Relaxed structures: MgO2

In MgO2, one Mg atom in 8 was replaced by Zr, Ru or Ir. All runs used one cell of 24 atoms, in which the atoms and the lattice relaxed.

MgO2 (Pa-3), relaxed in BEEF-vdW (VASP):
{"group": "Pa-3", "cell": {"a": 4.907}, "sites": [["Mg", "4a", 0, 0, 0], ["O", "8c", 0.0892, 0.5892, 0.9108]]}

Zr substituting for Mg in MgO2 (Pa-3), 1 in 8, relaxed in r2SCAN (VASP):
24
Lattice="4.9987 -0.0904 4.7357 -0.0595 4.9577 4.7051 -4.9666 0.0604 4.7032" pbc="T T T"
Mg 2.355 -0.003 2.365
O -0.403 0.396 2.768
O -2.762 0.509 4.279
O 0.423 2.776 4.307
O 1.927 0.302 4.4
Mg -2.479 2.529 4.713
O -0.48 1.966 5.169
O 0.347 4.533 6.502
O -2.951 2.096 6.63
O 2.039 1.978 6.665
Mg -2.461 4.984 6.977
Mg -4.92 2.465 7.051
Mg -0.102 2.578 7.058
O -2.118 3.049 7.436
O 2.934 2.895 7.474
O -0.977 0.91 7.674
O 0.476 2.874 9.032
Mg -2.417 2.372 9.341
O 2.965 4.464 9.749
Mg -0.028 4.849 9.765
O -0.376 1.987 9.887
O -2.103 4.489 9.862
O 0.64 4.29 11.642
Zr 0.05 4.918 13.581

Zr substituting for Mg in MgO2 (Pa-3), 1 in 8, relaxed in PBEsol (VASP):
24
Lattice="5.0059 -0.0825 4.7471 -0.0443 4.9572 4.7086 -4.9642 0.0476 4.7042" pbc="T T T"
Mg 2.359 -0.004 2.368
Mg 0.049 2.409 2.357
O -0.396 0.39 2.764
O -2.759 0.495 4.286
O 0.421 2.782 4.318
O 1.931 0.289 4.411
Mg -2.467 2.523 4.713
O -0.469 1.961 5.172
O 0.357 4.535 6.498
O -2.937 2.098 6.636
O 2.055 1.982 6.667
Mg 2.603 -0.055 7.018
Mg -0.082 2.57 7.064
O -2.108 3.047 7.429
O 2.943 2.893 7.474
O -0.986 0.916 7.716
O 0.493 2.866 9.047
Mg -2.387 2.346 9.332
O 2.99 4.472 9.755
Mg -0.011 4.843 9.777
O -0.341 1.977 9.902
O -2.086 4.482 9.865
O 0.651 4.299 11.671
Zr 0.079 4.916 13.609

Zr substituting for Mg in MgO2 (Pa-3), 1 in 8, relaxed in BEEF-vdW (VASP):
24
Lattice="5.0681 -0.0888 4.798 -0.0699 5.0514 4.7807 -5.0472 0.0722 4.7776" pbc="T T T"
Mg 2.387 0.005 2.396
O -0.411 0.408 2.804
O -2.825 0.525 4.345
O 0.413 2.838 4.369
O 1.962 0.32 4.464
Mg -2.53 2.581 4.781
O -0.494 2.015 5.249
O 0.342 4.62 6.611
O -2.999 2.146 6.732
O 2.056 2.017 6.768
Mg -2.506 5.068 7.094
Mg -4.999 2.519 7.154
Mg -0.118 2.638 7.168
O 2.967 2.951 7.579
O -2.159 3.099 7.565
O -0.982 0.921 7.776
O 0.462 2.952 9.168
Mg -2.477 2.44 9.506
O 2.998 4.552 9.892
Mg -0.039 4.955 9.914
O -0.392 2.033 10.021
O -2.155 4.594 10.017
O 0.636 4.376 11.823
Zr 0.023 5.018 13.767

Ru substituting for Mg in MgO2 (Pa-3), 1 in 8, spin-polarized, relaxed in r2SCAN (VASP):
24
Lattice="4.8234 0.0382 4.8663 -0.0263 4.8883 4.9302 -4.8601 0.0538 4.9023" pbc="T T T"
O -0.474 0.485 2.9
O 1.934 0.511 4.441
O -2.931 0.487 4.527
O 0.347 2.969 4.521
Ru 4.787 0.079 4.905
Mg 2.391 2.469 4.899
O -0.497 2.041 5.359
O -2.853 2.023 6.948
O 1.942 2.063 6.905
O 0.375 4.513 6.942
Mg -0.07 2.422 7.365
Mg 2.426 4.901 7.404
O -2.038 2.945 7.808
O 2.807 2.907 7.798
O -0.598 0.593 8.041
O 0.381 2.929 9.302
Mg 2.339 2.539 9.819
Mg -0.046 4.917 9.844
O -0.434 2.063 10.232
O 2.84 4.539 10.191
O -2.05 4.501 10.284
O 0.548 4.347 11.596
Mg -0.027 2.604 12.237
Mg 2.285 4.946 12.238

Ru substituting for Mg in MgO2 (Pa-3), 1 in 8, spin-polarized, relaxed in PBEsol (VASP):
24
Lattice="4.8272 0.0444 4.884 -0.017 4.8909 4.9451 -4.8573 0.048 4.9137" pbc="T T T"
O -0.47 0.487 2.901
O 1.944 0.514 4.452
O 0.343 2.994 4.547
O -2.95 0.481 4.556
Ru 4.791 0.086 4.929
Mg 2.401 2.472 4.915
O -0.495 2.046 5.371
O 1.954 2.069 6.929
O 0.379 4.526 6.948
O -2.837 2.021 6.977
Mg -0.062 2.412 7.382
Mg 2.445 4.902 7.425
O -2.03 2.94 7.83
O 2.81 2.904 7.823
O -0.589 0.583 8.094
O 0.386 2.924 9.322
Mg 2.34 2.551 9.859
Mg -0.031 4.919 9.865
O 2.869 4.553 10.215
O -0.41 2.049 10.259
O -2.04 4.503 10.311
O 0.565 4.348 11.614
Mg -0.014 2.614 12.274
Mg 2.292 4.952 12.277

Ru substituting for Mg in MgO2 (Pa-3), 1 in 8, spin-polarized, relaxed in BEEF-vdW (VASP):
24
Lattice="4.896 0.041 4.9444 -0.0331 4.9711 5.0179 -4.9417 0.0612 4.9893" pbc="T T T"
O -0.483 0.496 2.946
O 1.962 0.525 4.514
O -2.989 0.496 4.608
O 0.343 3.029 4.605
Ru 4.854 0.085 4.982
Mg 2.422 2.513 4.984
O -0.511 2.079 5.454
O 1.965 2.101 7.024
O -2.9 2.065 7.071
O 0.368 4.597 7.058
Mg -0.08 2.467 7.495
Mg 2.457 4.988 7.534
O -2.078 2.998 7.946
O 2.842 2.959 7.926
O -0.613 0.608 8.195
O 0.381 2.981 9.461
Mg 2.367 2.586 9.985
Mg -0.053 5.001 10.016
O -0.446 2.098 10.402
O 2.88 4.623 10.36
O -2.096 4.585 10.464
O 0.548 4.422 11.787
Mg -0.036 2.662 12.442
Mg 2.302 5.031 12.443

Ir substituting for Mg in MgO2 (Pa-3), 1 in 8, spin-polarized, relaxed in r2SCAN (VASP):
{"group": "R-3", "cell": {"a": 6.855, "c": 16.846}, "sites": [["Ir", "3a", 0, 0, 0], ["Mg", "3b", 0, 0, 0.5], ["Mg", "9d", 0, 0.5, 0.5], ["Mg", "9e", 0, 0.5, 0], ["O", "6c", 0, 0, 0.2056], ["O", "6c", 0, 0, 0.2946], ["O", "18f", 0.0335, 0.7662, 0.5669], ["O", "18f", 0.0413, 0.7787, 0.0664]]}

Ir substituting for Mg in MgO2 (Pa-3), 1 in 8, spin-polarized, relaxed in PBEsol (VASP):
{"group": "R-3", "cell": {"a": 6.857, "c": 16.89}, "sites": [["Ir", "3a", 0, 0, 0], ["Mg", "3b", 0, 0, 0.5], ["Mg", "9d", 0, 0.5, 0.5], ["Mg", "9e", 0, 0.5, 0], ["O", "6c", 0, 0, 0.2063], ["O", "6c", 0, 0, 0.2945], ["O", "18f", 0.0339, 0.766, 0.5668], ["O", "18f", 0.0413, 0.7813, 0.066]]}

Ir substituting for Mg in MgO2 (Pa-3), 1 in 8, spin-polarized, relaxed in BEEF-vdW (VASP):
{"group": "R-3", "cell": {"a": 6.965, "c": 17.118}, "sites": [["Ir", "3a", 0, 0, 0], ["Mg", "3b", 0, 0, 0.5], ["Mg", "9d", 0, 0.5, 0.5], ["Mg", "9e", 0, 0.5, 0], ["O", "6c", 0, 0, 0.206], ["O", "6c", 0, 0, 0.2947], ["O", "18f", 0.0325, 0.7653, 0.5667], ["O", "18f", 0.0403, 0.7801, 0.0659]]}
